Relaxed structures: TaGe2

Films of TaGe2 with (001) faces were cut to different thicknesses. Each has the bulk's composition, and bare surfaces. The in-plane lattice was held at the bulk's, and all atoms relaxed.

The (001) surface of TaGe2 (Fddd), 4.4 Å film, relaxed in PBEsol (GPAW):
6
Lattice="4.9705 0 0 -2.4853 4.3401 0 0 0 15.2167" pbc="T T F"
Ge 1.395 0.815 6.353
Ge 1.09 3.525 6.353
Ta -1.243 2.17 6.802
Ta 0 0 8.415
Ge 2.333 1.355 8.863
Ge 0.152 2.985 8.863

The (001) surface of TaGe2 (Fddd), 6.7 Å film, relaxed in PBEsol (GPAW):
9
Lattice="4.9705 0 0 -2.4853 4.3401 0 0 0 17.4334" pbc="T T F"
Ge 1.135 0.758 6.324
Ge 1.351 3.582 6.324
Ta -1.243 2.17 6.615
Ta 0 0 8.717
Ge 2.485 1.375 8.717
Ge 0 2.965 8.717
Ta 1.243 2.17 10.819
Ge 3.836 0.758 11.109
Ge -1.351 3.582 11.109

The (001) surface of TaGe2 (Fddd), 8.9 Å film, relaxed in PBEsol (GPAW):
12
Lattice="4.9705 0 0 -2.4853 4.3401 0 0 0 19.6501" pbc="T T F"
Ge 1.131 0.743 6.293
Ge 1.354 3.597 6.293
Ta -1.243 2.17 6.641
Ta 0 0 8.712
Ge 2.43 1.371 8.687
Ge 0.056 2.969 8.687
Ta 1.243 2.17 10.938
Ge 3.784 0.799 10.963
Ge -1.298 3.541 10.963
Ta 2.485 0 13.01
Ge 0.112 1.427 13.357
Ge 2.374 2.913 13.357

The (001) surface of TaGe2 (Fddd), 11.1 Å film, relaxed in PBEsol (GPAW):
15
Lattice="4.9705 0 0 -2.4853 4.3401 0 0 0 21.8668" pbc="T T F"
Ge 1.103 0.708 6.275
Ge 1.382 3.632 6.275
Ta -1.243 2.17 6.645
Ge 2.419 1.373 8.665
Ge 0.066 2.967 8.665
Ta 0 0 8.75
Ge 3.728 0.793 10.933
Ta 1.243 2.17 10.933
Ge -1.243 3.547 10.933
Ta 2.485 0 13.117
Ge 0.066 1.373 13.201
Ge 2.419 2.967 13.201
Ta -1.243 2.17 15.222
Ge 1.382 0.708 15.592
Ge 1.103 3.632 15.592
